Crystal record: In3Al2Ga2N2As5 (Cm)

This crystal was derived from In3Al4P2As5 (Cm; itself made from AlAs by substitution) by replacing 50% of the Al by Ga in an ordered pattern, then replacing P by N.

We optimised the atoms and lattice with plane-wave r2SCAN in our DFT code, keeping the symmetry. We then ran the hybrid HSE06 (VASP) on the result. For comparison we relaxed it with PBEsol (our DFT code).

Computing times, on virtual CPUs of a shared AMD EPYC server
Method | k-points | One run
r2SCAN (our DFT code) | 6×6×3 | 3 min on 1 CPU
r2SCAN (VASP) | 6×6×3 | not given
PBEsol (our DFT code) | 6×6×3 | 2 min on 1 CPU
r2SCAN+D3(BJ)-ATM (our DFT code) | 6×6×3 | 1.8 min on 1 CPU
HSE06 (VASP) | 4×4×2 | not given
One run is the wall time to compute the 14-atom cell from scratch, at fixed geometry with those k-points, plus any analysis of its bands, orbitals and charges, which differs between methods.

data_In3Al2Ga2N2As5
_symmetry_space_group_name_H-M 'Cm'
_symmetry_Int_Tables_number 8
_cell_length_a 16.846
_cell_length_b 3.932
_cell_length_c 9.539
_cell_angle_alpha 90
_cell_angle_beta 111.87
_cell_angle_gamma 90
loop_
_atom_site_label
_atom_site_fract_x
_atom_site_fract_y
_atom_site_fract_z
Al1 0.001 0 0.9594
Ga1 0.286 0 0.8505
Al2 0.7375 0 0.1845
Ga2 0.1333 0 0.4159
N1 0.852 0 0.3188
N2 0.998 0 0.7603
As1 0.4337 0 0.0192
As2 0.2808 0 0.5953
As3 0.7231 0 0.9171
As4 0.1472 0 0.172
As5 0.5647 0 0.4714
In1 0.4084 0 0.2775
In2 0.8726 0 0.5652
In3 0.5617 0 0.7429

At 0 K, the machine-learned potential PET-OMat-S finds no imaginary vibration in a supercell of 28 atoms.

Property | r2SCAN | HSE06 | PBEsol
Band gap (eV) | 0.00 | 0.28 | 0.00
Formation energy (eV/atom) | −0.389 | n/a | −0.243
Volume per atom (Å³) | 20.94 | n/a | 20.80

It has no band gap in r2SCAN. The tight-binding model GFN1-xTB has no result, as it failed a test of convergence.